Relaxed structures: Sc3Pd2Ge4

One point defect at a time was put into Sc3Pd2Ge4: Sc vacancy (13-fold site); Pd vacancy; H interstitial. The perfect cell has 27 atoms. Its lattice was held, and the atoms relaxed.

Sc3Pd2Ge4 (C2/m), relaxed in r2SCAN:
{"group": "C2/m", "cell": {"a": 10.551, "b": 4.079, "c": 7.94, "beta": 109.51}, "sites": [["Ge", "4i", 0.0675, 0, 0.3924], ["Ge", "4i", 0.2035, 0.5, 0.0596], ["Pd", "4i", 0.1909, 0.5, 0.363], ["Sc", "2a", 0, 0, 0], ["Sc", "4i", 0.1281, 0.5, 0.6922]]}

Sc3Pd2Ge4 (C2/m), relaxed in PBEsol:
{"group": "C2/m", "cell": {"a": 10.381, "b": 4.087, "c": 7.895, "beta": 110.19}, "sites": [["Ge", "4i", 0.0669, 0, 0.3908], ["Ge", "4i", 0.204, 0.5, 0.0602], ["Pd", "4i", 0.1888, 0.5, 0.3624], ["Sc", "2a", 0, 0, 0], ["Sc", "4i", 0.1296, 0.5, 0.6925]]}

Sc3Pd2Ge4 (C2/m), relaxed in r2SCAN+D3(BJ)-ATM:
{"group": "C2/m", "cell": {"a": 10.5, "b": 4.067, "c": 7.916, "beta": 109.63}, "sites": [["Ge", "4i", 0.067, 0, 0.392], ["Ge", "4i", 0.2035, 0.5, 0.0594], ["Pd", "4i", 0.1906, 0.5, 0.3625], ["Sc", "2a", 0, 0, 0], ["Sc", "4i", 0.1284, 0.5, 0.6921]]}

A neutral Sc vacancy (13-fold site) in Sc3Pd2Ge4 (C2/m), 27-atom cell, relaxed in r2SCAN:
26
Lattice="2.693 0 -7.4693 -5.2753 -6.1186 -0.0294 -5.2753 6.1186 -0.0294" pbc="T T T"
Sc -2.562 -2.064 -7.485
Sc -7.814 0 -7.482
Sc -2.562 2.064 -7.485
Ge -5.763 -2.042 -7.013
Ge -0.618 0 -7.047
Ge -5.763 2.042 -7.013
Sc -4.749 -4.12 -5.22
Sc -4.749 4.12 -5.22
Pd -6.844 -2.057 -4.822
Pd -1.593 0 -4.774
Pd -6.844 2.057 -4.822
Ge -2.953 -2.024 -4.581
Ge -2.953 2.024 -4.581
Ge -8.179 0 -4.543
Ge -4.982 -2.055 -3.015
Ge -4.982 2.055 -3.015
Ge 0.335 0 -2.921
Pd -1.051 -2.036 -2.758
Pd -1.051 2.036 -2.758
Pd -6.292 0 -2.711
Sc -3.196 0 -2.382
Sc -3.09 -4.104 -2.295
Sc -3.09 4.104 -2.295
Ge -1.998 -2.016 -0.491
Ge -1.998 2.016 -0.491
Ge -7.197 0 -0.432

A neutral Sc vacancy (13-fold site) in Sc3Pd2Ge4 (C2/m), 27-atom cell, relaxed in PBEsol:
26
Lattice="2.7077 0 -7.4159 -5.1907 -6.1306 0.0118 -5.1907 6.1306 0.0118" pbc="T T T"
Sc -7.643 0 -7.356
Ge -0.562 0 -6.964
Ge -5.581 -2.033 -6.878
Ge -5.581 2.033 -6.878
Sc -4.642 -4.142 -5.129
Sc -4.642 4.142 -5.129
Pd -6.725 -2.078 -4.737
Pd -1.549 0 -4.708
Pd -6.725 2.078 -4.737
Ge -2.899 -2.015 -4.539
Ge -2.899 2.015 -4.539
Ge -7.992 0 -4.436
Ge -4.888 -2.063 -2.935
Ge 0.363 0 -2.881
Ge -4.888 2.063 -2.935
Pd -0.998 -2.03 -2.712
Pd -0.998 2.03 -2.712
Pd -6.151 0 -2.628
Sc -3.124 0 -2.327
Sc -3.007 -4.101 -2.25
Sc -3.007 4.101 -2.25
Ge -1.984 -2.013 -0.473
Ge -1.984 2.013 -0.473
Ge -7.06 0 -0.365
Sc -5.157 -2.099 0.008
Sc -5.157 2.099 0.008

A neutral Pd vacancy in Sc3Pd2Ge4 (C2/m), 27-atom cell, relaxed in r2SCAN:
26
Lattice="2.693 0 -7.4693 -5.2753 -6.1186 -0.0294 -5.2753 6.1186 -0.0294" pbc="T T T"
Sc -2.551 -2.065 -7.409
Sc -2.551 2.065 -7.409
Ge -5.81 -2.012 -7.079
Ge -5.81 2.012 -7.079
Ge -0.6 0 -7.038
Sc -4.766 -4.053 -5.203
Sc -4.825 0 -5.17
Sc -4.766 4.053 -5.203
Pd -6.852 -2.037 -4.824
Pd -1.588 0 -4.791
Pd -6.852 2.037 -4.824
Ge -8.215 0 -4.654
Ge -2.954 -2.038 -4.499
Ge -2.954 2.038 -4.499
Ge -5.073 -1.859 -2.953
Ge 0.357 0 -2.964
Ge -5.073 1.859 -2.953
Pd -0.991 -2.072 -2.718
Pd -0.991 2.072 -2.718
Sc -3.05 -4.122 -2.346
Sc -3.111 0 -2.312
Sc -3.05 4.122 -2.346
Ge -7.146 0 -0.664
Ge -1.983 -2.042 -0.466
Ge -1.983 2.042 -0.466
Sc -10.528 0 -0.059

A neutral Pd vacancy in Sc3Pd2Ge4 (C2/m), 27-atom cell, relaxed in PBEsol:
26
Lattice="2.7077 0 -7.4159 -5.1907 -6.1306 0.0118 -5.1907 6.1306 0.0118" pbc="T T T"
Sc -7.649 0 -7.39
Sc -2.437 -2.089 -7.303
Sc -2.437 2.089 -7.303
Ge -5.626 -1.989 -6.963
Ge -5.626 1.989 -6.963
Ge -0.526 0 -6.95
Sc -4.67 -4.053 -5.115
Sc -4.706 0 -5.098
Sc -4.67 4.053 -5.115
Pd -6.741 -2.048 -4.754
Pd -6.741 2.048 -4.754
Pd -1.543 0 -4.728
Ge -8.045 0 -4.538
Ge -2.881 -2.038 -4.418
Ge -2.881 2.038 -4.418
Ge -5.026 -1.811 -2.855
Ge 0.37 0 -2.917
Ge -5.026 1.811 -2.855
Pd -0.927 -2.086 -2.674
Pd -0.927 2.086 -2.674
Sc -2.983 -4.118 -2.298
Sc -3.026 0 -2.26
Sc -2.983 4.118 -2.298
Ge -6.924 0 -0.697
Ge -1.961 -2.048 -0.451
Ge -1.961 2.048 -0.451

A neutral H interstitial in Sc3Pd2Ge4 (C2/m), 27-atom cell, relaxed in r2SCAN:
28
Lattice="2.693 0 -7.4693 -5.2753 -6.1186 -0.0294 -5.2753 6.1186 -0.0294" pbc="T T T"
Sc -2.569 2.117 -7.486
Sc -2.569 6.041 -7.486
Ge -0.65 -0.016 -7.053
Ge -5.925 2.055 -7.082
Ge -5.574 -2.04 -6.922
Sc -4.786 -4.15 -5.206
Sc -4.786 0.071 -5.206
Sc -4.804 4.079 -5.218
Pd -6.864 -2.04 -4.864
Pd -1.606 -0.005 -4.794
Pd -6.882 2.045 -4.824
Ge -2.986 -2.04 -4.599
Ge -8.235 -0.018 -4.598
Ge -2.959 2.057 -4.569
Ge -4.976 -2.04 -2.994
Ge -4.973 2.058 -2.972
Ge 0.302 -0.018 -2.942
Pd -1.112 -2.04 -2.753
Pd -6.344 0.002 -2.782
Pd -1.068 2.037 -2.753
Sc -3.148 -4.082 -2.339
Sc -3.148 0.003 -2.339
Sc -3.128 4.079 -2.304
H -4.397 4.079 -0.593
Ge -2.056 -2.04 -0.481
Ge -7.275 0.063 -0.514
Ge -2 1.977 -0.484
Sc -5.301 -2.04 -0.086

A neutral H interstitial in Sc3Pd2Ge4 (C2/m), 27-atom cell, relaxed in PBEsol:
28
Lattice="2.7077 0 -7.4159 -5.1907 -6.1306 0.0118 -5.1907 6.1306 0.0118" pbc="T T T"
Sc -2.472 2.13 -7.396
Sc -2.472 6.044 -7.396
Ge -0.587 -0.014 -6.972
Ge -5.778 2.057 -6.96
Ge -5.425 -2.044 -6.808
Sc -4.684 -4.154 -5.117
Sc -4.684 0.067 -5.117
Sc -4.7 4.087 -5.13
Pd -6.732 -2.044 -4.767
Pd -1.559 -0.002 -4.732
Pd -6.749 2.046 -4.72
Ge -2.898 -2.044 -4.545
Ge -8.068 -0.018 -4.498
Ge -2.877 2.061 -4.51
Ge -4.867 -2.044 -2.919
Ge 0.326 -0.014 -2.902
Ge -4.865 2.057 -2.891
Pd -1.043 -2.044 -2.706
Pd -6.199 0 -2.694
Pd -1.008 2.043 -2.706
Sc -3.061 -4.088 -2.288
Sc -3.061 0.001 -2.288
Sc -3.043 4.087 -2.252
H -4.367 4.087 -0.595
Ge -2.032 -2.044 -0.464
Ge -7.153 0.067 -0.451
Ge -1.963 1.976 -0.463
Sc -5.221 -2.044 -0.051

A neutral H interstitial in Sc3Pd2Ge4 (C2/m), 27-atom cell, relaxed in r2SCAN+D3(BJ)-ATM:
28
Lattice="2.6905 0 -7.4451 -5.2501 -6.1009 -0.022 -5.2501 6.1009 -0.022" pbc="T T T"
Sc -2.547 2.107 -7.453
Sc -2.547 6.027 -7.453
Ge -0.635 -0.016 -7.028
Ge -5.885 2.05 -7.05
Ge -5.54 -2.034 -6.892
Sc -4.76 -4.136 -5.179
Sc -4.76 0.069 -5.179
Sc -4.776 4.067 -5.192
Pd -6.827 -2.034 -4.84
Pd -1.594 -0.006 -4.778
Pd -6.844 2.039 -4.799
Ge -2.97 -2.034 -4.583
Ge -8.193 -0.017 -4.572
Ge -2.943 2.051 -4.55
Ge -4.944 -2.034 -2.973
Ge 0.309 -0.018 -2.928
Ge -4.941 2.052 -2.95
Pd -6.307 0.003 -2.758
Pd -1.1 -2.034 -2.738
Pd -1.057 2.031 -2.736
Sc -3.125 -4.07 -2.326
Sc -3.125 0.003 -2.326
Sc -3.105 4.067 -2.292
H -4.378 4.067 -0.589
Ge -2.045 -2.034 -0.474
Ge -7.241 0.063 -0.499
Ge -1.991 1.971 -0.477
Sc -5.276 -2.034 -0.078
